CoAu2AgSn4 (P2/m)

The starting structure is that of PdAuSn2 (P-3m1), with Pd replaced by equal parts of Co and Ag in one ordered arrangement.

VASP relaxed the cell in PBEsol, with PBE PAW potentials (Co, Ag, Sn_d, Au), a 450 eV cutoff, Gaussian smearing of 0.1 eV. A copy was also relaxed with the machine-learned potential MACE-MPA-0.

Computing times, on virtual CPUs of a shared server
Method | k-points | One run
PBEsol (VASP) | 8×10×6 | 3.6 min on 16 CPUs
MACE-MPA-0 | n/a | under 1 s on 1 CPU
One run is the wall time to compute the 8-atom cell from scratch, at fixed geometry with those k-points, plus any analysis of its bands, orbitals and charges, which differs between methods.

The density of states is a broadened average over interpolated bands, and can be 20% or more from the value at the Fermi level itself. The spins were started parallel, and another order may lie lower. The k-mesh alone can make changes of about 3% in the density of states, so its trend here is hardly resolved.

The crystal is monoclinic (P2/m). Its primitive cell in POSCAR format:
CoAu2AgSn4
1.0
0 -0.152 5.409
-4.1537 0 0
0 -7.3477 0.0044
Co Ag Sn Au
1 1 4 2
Direct
0 0.5 0.5
0 0 0
0.2405 0.5 0.1861
0.7872 0 0.3526
0.2128 0 0.6474
0.7595 0.5 0.8139
0.5 0 0
0.5 0.5 0.5

At 0 K, MACE-MPA-0 finds no imaginary vibration in a supercell of 32 atoms.

Property | PBEsol | MACE-MPA-0
Formation energy (eV/atom) | −0.127 | −0.091
Spin moment per atom (μB) | 0.05 | n/a
Volume per atom (Å³) | 20.64 | 21.93
Bulk modulus (GPa) | n/a | 74
Density of states at E_F (states/eV per atom) | 0.54 | n/a

It has no band gap in PBEsol.